Relaxed structures: CdSnAs2

In CdSnAs2, one Sn atom in 8 was replaced by Zr or Rh. All runs used one cell of 32 atoms, in which the atoms and the lattice relaxed.

Zr substituting for Sn in CdSnAs2 (I-42d), 1 in 8, relaxed in r2SCAN (VASP):
{"group": "I-4", "cell": {"a": 8.69, "c": 24.056}, "sites": [["As", "8g", 0.0004, 0.2482, 0.4379], ["As", "8g", 0.0008, 0.75, 0.6886], ["As", "8g", 0.0021, 0.254, 0.1866], ["As", "8g", 0.0116, 0.7553, 0.9374], ["Cd", "4e", 0, 0, 0.2478], ["Cd", "4f", 0, 0.5, 0.5017], ["Cd", "8g", 0.2449, 0.2516, 0.8763], ["Sn", "2b", 0, 0, 0.5], ["Sn", "2c", 0, 0.5, 0.25], ["Sn", "2d", 0, 0.5, 0.75], ["Sn", "8g", 0.2446, 0.7536, 0.3739], ["Zr", "2a", 0, 0, 0]]}

Zr substituting for Sn in CdSnAs2 (I-42d), 1 in 8, relaxed in PBEsol (VASP):
{"group": "I-4", "cell": {"a": 8.642, "c": 23.971}, "sites": [["As", "8g", 0.0004, 0.2526, 0.1864], ["As", "8g", 0.0029, 0.2499, 0.438], ["As", "8g", 0.0034, 0.7519, 0.6886], ["As", "8g", 0.0119, 0.7545, 0.9379], ["Cd", "4e", 0, 0, 0.2474], ["Cd", "4f", 0, 0.5, 0.5016], ["Cd", "8g", 0.2431, 0.2515, 0.8768], ["Sn", "2b", 0, 0, 0.5], ["Sn", "2c", 0, 0.5, 0.25], ["Sn", "2d", 0, 0.5, 0.75], ["Sn", "8g", 0.2435, 0.7543, 0.3738], ["Zr", "2a", 0, 0, 0]]}

Rh substituting for Sn in CdSnAs2 (I-42d), 1 in 8, relaxed in r2SCAN (VASP):
{"group": "I-4", "cell": {"a": 8.669, "c": 23.722}, "sites": [["As", "8g", 0.0003, 0.2264, 0.9443], ["As", "8g", 0.0019, 0.2563, 0.6845], ["As", "8g", 0.0026, 0.249, 0.1883], ["As", "8g", 0.0032, 0.7506, 0.4379], ["Cd", "4e", 0, 0, 0.2537], ["Cd", "4f", 0, 0.5, 0.5021], ["Cd", "8g", 0.2457, 0.7536, 0.1233], ["Rh", "2a", 0, 0, 0], ["Sn", "2b", 0, 0, 0.5], ["Sn", "2c", 0, 0.5, 0.25], ["Sn", "2d", 0, 0.5, 0.75], ["Sn", "8g", 0.2432, 0.7541, 0.8775]]}

Rh substituting for Sn in CdSnAs2 (I-42d), 1 in 8, relaxed in PBEsol (VASP):
{"group": "I-4", "cell": {"a": 8.624, "c": 23.642}, "sites": [["As", "8g", 0.0008, 0.2472, 0.1883], ["As", "8g", 0.0008, 0.2546, 0.6844], ["As", "8g", 0.0024, 0.7484, 0.4381], ["As", "8g", 0.0031, 0.2259, 0.9444], ["Cd", "4e", 0, 0, 0.2537], ["Cd", "4f", 0, 0.5, 0.5029], ["Cd", "8g", 0.2461, 0.7526, 0.1233], ["Rh", "2a", 0, 0, 0], ["Sn", "2b", 0, 0, 0.5], ["Sn", "2c", 0, 0.5, 0.25], ["Sn", "2d", 0, 0.5, 0.75], ["Sn", "8g", 0.2421, 0.7544, 0.8777]]}
